Relaxed structures: Cu2ZnSiS4

In Cu2ZnSiS4, one Si atom in 4 was replaced by B, In or Bi. All runs used one cell of 32 atoms, in which the atoms and the lattice relaxed.

B substituting for Si in Cu2ZnSiS4 (Pc), 1 in 4, relaxed in r2SCAN:
32
Lattice="6.0747 6.3132 -0.0049 -6.0738 6.3123 -0.0043 6.0722 -0.0049 7.3043" pbc="T T T"
S 0.904 1.114 0.021
S -2.284 5.397 0.032
Si -3.026 7.407 0.017
Si 3.052 7.408 0.017
Cu 0.007 5.31 0.069
S 3.795 5.399 0.059
Cu 2.926 4.258 1.85
S -2.332 8.417 1.774
S 3.735 8.39 1.799
Zn 0.005 2.151 1.904
Zn 0.012 8.307 1.921
S 0.766 10.543 1.893
Cu 3.053 10.582 1.886
S 0.685 4.346 2.055
S -1.942 5.22 3.635
S 3.976 5.205 3.634
Cu 3.08 0.915 3.666
B 0.013 5.225 3.672
Si 6.113 5.208 3.67
S 0.7 7.049 3.711
S 6.872 7.212 3.703
Cu 2.95 7.251 3.662
S 0.638 4.303 5.279
Cu 6.058 2.025 5.444
S 6.81 4.206 5.438
Zn 3.088 10.593 5.438
Zn 2.929 4.267 5.476
S 3.774 8.353 5.538
Cu 6.049 8.45 5.454
S 3.781 2.072 5.564
Cu 6.077 11.618 7.247
S 6.981 7.424 7.269

B substituting for Si in Cu2ZnSiS4 (Pc), 1 in 4, relaxed in PBEsol:
32
Lattice="6.0341 6.271 -0.0042 -6.0325 6.2694 -0.0055 6.0324 -0.0048 7.2372" pbc="T T T"
S 0.878 1.097 0.015
S -2.252 5.342 0.038
Si -3.005 7.353 0.016
Si 3.032 7.355 0.016
Cu 0.01 5.278 0.062
S 3.783 5.344 0.068
Cu 2.908 4.225 1.834
S 3.708 8.345 1.804
S -2.318 8.372 1.778
Zn 0.002 2.138 1.887
Zn 0.01 8.255 1.904
S 0.774 10.47 1.851
Cu 3.033 10.509 1.865
S 0.685 4.324 2.026
Cu 3.061 0.911 3.63
S -1.933 5.191 3.594
B 0.013 5.193 3.637
S 3.932 5.178 3.594
Si 6.075 5.175 3.637
Cu 2.933 7.203 3.628
S 0.703 7.005 3.684
S 6.842 7.18 3.678
S 0.626 4.271 5.237
Cu 6.017 2.016 5.397
Zn 2.906 4.235 5.428
S 6.764 4.165 5.41
Cu 6.006 8.393 5.402
Zn 3.064 10.521 5.387
S 3.766 2.06 5.49
S 3.758 8.298 5.464
S 6.915 7.367 7.193
Cu 6.039 11.539 7.187

B substituting for Si in Cu2ZnSiS4 (Pc), 1 in 4, relaxed in r2SCAN+D3(BJ)-ATM:
32
Lattice="6.0537 6.2874 -0.0052 -6.0525 6.2862 -0.0045 6.051 -0.005 7.2709" pbc="T T T"
S 0.898 1.108 0.021
S -2.273 5.372 0.032
Si -3.016 7.376 0.017
Si 3.041 7.377 0.017
Cu 0.007 5.286 0.066
S 3.785 5.374 0.059
Cu 2.915 4.239 1.841
S -2.323 8.385 1.768
S 3.723 8.358 1.794
Zn 0.003 2.142 1.895
Zn 0.01 8.274 1.913
S 0.765 10.498 1.879
Cu 3.041 10.538 1.876
S 0.684 4.329 2.042
Cu 3.069 0.915 3.648
S -1.936 5.2 3.618
S 3.961 5.185 3.617
Cu 2.94 7.223 3.645
B 0.013 5.204 3.655
Si 6.093 5.187 3.653
S 0.7 7.021 3.695
S 6.85 7.185 3.687
S 0.635 4.284 5.256
Cu 6.035 2.018 5.42
S 6.788 4.186 5.416
Cu 6.026 8.415 5.429
Zn 3.076 10.549 5.413
S 3.769 2.065 5.535
Zn 2.918 4.248 5.452
S 3.762 8.319 5.508
S 6.954 7.392 7.235
Cu 6.057 11.567 7.216

B substituting for Si in Cu2ZnSiS4 (Pc), 1 in 4, relaxed in HSE06:
32
Lattice="6.1048 6.3505 -0.0048 -6.1056 6.3511 -0.0031 6.1024 -0.0049 7.3716" pbc="T T T"
S 0.925 1.138 0.028
S -2.311 5.45 0.026
Si -3.042 7.458 0.018
Si 3.067 7.457 0.018
Cu 0.012 5.351 0.076
S 3.801 5.452 0.055
S 3.752 8.43 1.796
S -2.344 8.457 1.771
Zn 0.006 2.161 1.926
Cu 2.937 4.287 1.867
Zn 0.014 8.349 1.944
S 0.753 10.607 1.933
Cu 3.07 10.651 1.907
S 0.674 4.374 2.096
Cu 3.102 0.908 3.696
S -1.936 5.238 3.676
S 4.012 5.221 3.674
Si 6.145 5.235 3.704
B 0.011 5.251 3.706
S 0.69 7.069 3.74
S 6.893 7.236 3.733
Cu 2.965 7.283 3.693
S 0.639 4.341 5.308
Cu 6.092 2.03 5.489
S 6.845 4.244 5.467
Zn 2.943 4.298 5.527
Cu 6.082 8.502 5.506
Zn 3.108 10.662 5.492
S 3.784 2.083 5.635
S 3.777 8.402 5.608
S 7.031 7.482 7.345
Cu 6.113 11.701 7.305

In substituting for Si in Cu2ZnSiS4 (Pc), 1 in 4, relaxed in r2SCAN:
32
Lattice="6.1657 6.4263 0.0109 -6.1689 6.4294 0.0042 6.1697 0.0072 7.4403" pbc="T T T"
Cu -0.011 5.435 0.012
S 3.875 5.504 0.039
Si -3.049 7.526 0.034
S 0.96 7.508 0.047
Si 3.117 7.52 0.029
Cu -0.009 11.864 0.032
S -2.291 5.51 0.083
S 0.852 4.218 1.736
Zn 0.018 2.087 1.823
Cu 3.11 4.283 1.847
S -2.347 8.512 1.824
S 3.825 8.558 1.778
Zn 0.016 8.575 1.908
Cu 2.986 10.718 1.859
S 0.699 10.818 1.96
Cu 3.006 1.008 3.741
S 3.984 5.314 3.724
Si 6.147 5.345 3.748
Cu 3.131 7.47 3.745
S 3.75 11.723 3.724
In 0.018 5.335 3.75
S 6.865 7.381 3.776
S 0.873 7.619 3.786
S 6.831 4.361 5.538
Cu 6.147 2.169 5.616
Zn 3.014 10.752 5.637
S 3.857 2.064 5.666
Zn 3.104 4.304 5.667
S 3.865 8.537 5.717
Cu 6.157 8.495 5.665
S 0.815 4.185 5.756
S 7.133 1.089 7.389

In substituting for Si in Cu2ZnSiS4 (Pc), 1 in 4, relaxed in PBEsol:
32
Lattice="6.1243 6.381 0.0113 -6.1265 6.3832 0.0033 6.1286 0.0074 7.3743" pbc="T T T"
Cu -0.014 5.397 0.011
S 3.862 5.446 0.046
S 0.933 7.448 0.042
Si -3.029 7.47 0.032
Si 3.096 7.465 0.03
Cu -0.009 11.782 0.033
S -2.266 5.45 0.091
S 0.859 4.19 1.707
Zn 0.013 2.074 1.809
Cu 3.096 4.252 1.83
S -2.335 8.463 1.829
S 3.796 8.51 1.787
Cu 2.966 10.638 1.838
Zn 0.01 8.512 1.892
S 0.708 10.736 1.921
Cu 2.988 1.009 3.707
In 0.018 5.299 3.717
S 3.939 5.286 3.68
Si 6.11 5.31 3.714
Cu 3.12 7.421 3.712
S 3.713 11.65 3.682
S 6.835 7.349 3.752
S 0.882 7.574 3.761
S 6.785 4.318 5.511
S 3.841 2.05 5.592
Cu 6.103 2.156 5.568
Zn 3.083 4.272 5.612
Cu 6.114 8.43 5.617
S 3.851 8.476 5.641
Zn 2.994 10.672 5.587
S 0.806 4.144 5.718
S 7.063 1.077 7.314

In substituting for Si in Cu2ZnSiS4 (Pc), 1 in 4, relaxed in r2SCAN+D3(BJ)-ATM:
32
Lattice="6.1442 6.3991 0.0111 -6.1475 6.4023 0.0044 6.1482 0.0073 7.4061" pbc="T T T"
Cu -0.013 5.413 0.012
S 3.863 5.477 0.039
Si -3.038 7.494 0.034
S 0.955 7.476 0.047
Si 3.106 7.488 0.029
Cu -0.011 11.815 0.033
S -2.282 5.483 0.084
S 0.852 4.199 1.726
Zn 0.015 2.077 1.815
Cu 3.101 4.264 1.839
S -2.339 8.477 1.82
S 3.812 8.524 1.774
Cu 2.974 10.671 1.847
Zn 0.013 8.539 1.898
S 0.698 10.771 1.948
Cu 2.997 1.008 3.726
In 0.017 5.313 3.733
S 3.968 5.293 3.705
Si 6.126 5.323 3.731
Cu 3.123 7.442 3.727
S 3.735 11.675 3.707
S 6.844 7.353 3.76
S 0.873 7.589 3.77
S 6.807 4.341 5.517
S 3.846 2.056 5.636
Cu 6.124 2.161 5.592
Zn 3.094 4.286 5.64
Cu 6.133 8.458 5.639
Zn 3.001 10.704 5.613
S 0.813 4.165 5.732
S 3.853 8.502 5.687
S 7.106 1.084 7.354

In substituting for Si in Cu2ZnSiS4 (Pc), 1 in 4, relaxed in HSE06:
32
Lattice="6.1972 6.4733 0.0113 -6.1994 6.4754 0.0056 6.2 0.0087 7.5088" pbc="T T T"
Cu 0.001 5.48 0.013
S 3.881 5.567 0.031
Si -3.06 7.587 0.036
Si 3.136 7.581 0.029
Cu 0.003 11.954 0.032
S -2.312 5.574 0.077
S 0.984 7.578 0.056
Zn 0.022 2.097 1.838
S 0.841 4.249 1.771
S -2.359 8.562 1.82
S 3.845 8.606 1.774
Cu 3.124 4.318 1.862
Zn 0.021 8.634 1.931
Cu 3.005 10.802 1.878
S 0.688 10.898 2.003
Cu 3.024 0.998 3.776
S 4.02 5.336 3.769
In 0.021 5.368 3.784
Si 6.175 5.382 3.783
S 6.881 7.413 3.803
Cu 3.146 7.512 3.78
S 0.863 7.652 3.816
S 3.788 11.795 3.766
S 6.863 4.405 5.569
S 3.861 2.081 5.742
Cu 6.184 2.184 5.66
Zn 3.12 4.341 5.728
Cu 6.195 8.56 5.718
Zn 3.031 10.839 5.689
S 0.817 4.229 5.791
S 3.868 8.602 5.793
S 7.188 1.11 7.464

Bi substituting for Si in Cu2ZnSiS4 (Pc), 1 in 4, spin-polarized, relaxed in r2SCAN:
32
Lattice="6.187 6.4694 0.0073 -6.1879 6.4703 0.0074 6.1857 0.008 7.475" pbc="T T T"
Cu -0.009 5.469 0.026
S 3.886 5.552 0.029
Si -3.049 7.573 0.04
Si 3.132 7.568 0.02
Cu -0.009 11.949 0.021
S -2.295 5.558 0.101
S 0.973 7.547 0.057
S 0.912 4.163 1.631
Zn 0.016 2.044 1.804
S -2.346 8.55 1.84
S 3.846 8.613 1.764
Cu 3.144 4.304 1.853
Zn 0.014 8.667 1.879
Cu 2.964 10.773 1.862
S 0.675 10.913 1.969
S 3.992 5.348 3.749
S 3.617 11.785 3.748
Cu 2.981 1.008 3.762
Bi 0.027 5.387 3.763
Si 6.16 5.389 3.766
S 6.858 7.433 3.789
Cu 3.17 7.525 3.753
S 0.946 7.825 3.795
Cu 6.159 2.197 5.631
S 6.819 4.411 5.567
S 3.866 2.069 5.693
Zn 3.17 4.327 5.721
Cu 6.18 8.545 5.705
Zn 2.982 10.804 5.709
S 3.878 8.603 5.767
S 7.057 10.62 5.898
S 0.98 7.56 7.404

Bi substituting for Si in Cu2ZnSiS4 (Pc), 1 in 4, spin-polarized, relaxed in PBEsol:
32
Lattice="6.1408 6.4184 0.0085 -6.1434 6.4209 0.0037 6.1433 0.0058 7.4136" pbc="T T T"
Cu -0.012 5.431 0.025
S 3.866 5.488 0.038
Si -3.03 7.515 0.035
S 0.941 7.483 0.045
Si 3.106 7.508 0.02
Cu -0.014 11.865 0.024
S -2.271 5.496 0.108
S 0.913 4.136 1.606
Zn 0.008 2.034 1.796
Cu 3.128 4.271 1.839
S -2.337 8.498 1.843
S 3.81 8.557 1.774
Cu 2.946 10.684 1.832
Zn 0.005 8.594 1.86
S 0.684 10.823 1.928
Cu 2.971 1.012 3.731
Bi 0.03 5.341 3.742
S 3.948 5.314 3.707
Si 6.124 5.345 3.736
Cu 3.157 7.465 3.723
S 3.577 11.701 3.705
S 6.827 7.394 3.766
S 0.949 7.773 3.763
S 6.769 4.358 5.544
S 3.849 2.051 5.621
Cu 6.114 2.172 5.587
Zn 3.149 4.292 5.667
S 3.858 8.533 5.69
Cu 6.128 8.473 5.651
Zn 2.962 10.717 5.657
S 7.007 10.521 5.877
S 7.093 1.079 7.328

Bi substituting for Si in Cu2ZnSiS4 (Pc), 1 in 4, spin-polarized, relaxed in r2SCAN+D3(BJ)-ATM:
32
Lattice="6.1663 6.4427 0.0072 -6.1655 6.4419 0.0071 6.1642 0.0086 7.4381" pbc="T T T"
Cu -0.012 5.448 0.032
S 3.875 5.525 0.03
Si -3.037 7.54 0.04
Si 3.121 7.536 0.02
Cu -0.011 11.901 0.015
S -2.286 5.529 0.102
S 0.968 7.514 0.055
S 0.912 4.144 1.627
Zn 0.014 2.035 1.797
Cu 3.137 4.285 1.847
S -2.336 8.514 1.836
S 3.835 8.579 1.758
Cu 2.952 10.723 1.846
Zn 0.014 8.631 1.867
S 0.675 10.867 1.953
Cu 2.974 1.008 3.743
S 3.978 5.328 3.729
Bi 0.023 5.369 3.746
Si 6.141 5.366 3.748
Cu 3.167 7.497 3.737
S 3.6 11.732 3.728
S 6.839 7.404 3.771
S 0.95 7.797 3.776
S 6.795 4.391 5.545
Cu 6.135 2.189 5.606
S 3.854 2.06 5.659
Zn 3.163 4.309 5.689
Cu 6.156 8.508 5.674
S 3.868 8.568 5.735
Zn 2.969 10.755 5.684
S 7.036 10.573 5.867
S 0.976 7.528 7.366

Bi substituting for Si in Cu2ZnSiS4 (Pc), 1 in 4, spin-polarized, relaxed in HSE06:
32
Lattice="6.2152 6.5136 0.0068 -6.2163 6.5147 0.0103 6.2119 0.0093 7.5452" pbc="T T T"
Cu -0.003 5.523 0.01
S 3.887 5.615 0.025
Si -3.062 7.634 0.04
Si 3.144 7.628 0.024
Cu -0.003 12.039 0.035
S -2.318 5.621 0.091
S 0.993 7.624 0.063
S 0.885 4.198 1.678
Zn 0.015 2.042 1.827
S -2.359 8.599 1.834
S 3.862 8.655 1.765
Cu 3.158 4.338 1.874
Zn 0.014 8.726 1.897
Cu 2.992 10.852 1.877
S 0.673 10.984 2.016
Cu 3.003 1.009 3.799
Bi 0.033 5.414 3.792
S 4.028 5.365 3.796
Si 6.188 5.417 3.801
S 6.878 7.454 3.814
Cu 3.182 7.554 3.792
S 0.915 7.833 3.829
S 3.681 11.854 3.794
S 6.859 4.449 5.592
Cu 6.183 2.212 5.695
Cu 6.205 8.6 5.746
S 3.862 2.09 5.775
Zn 3.189 4.367 5.781
S 3.873 8.666 5.841
Zn 3.003 10.889 5.771
S 0.86 4.21 5.907
S 1.001 7.629 7.49
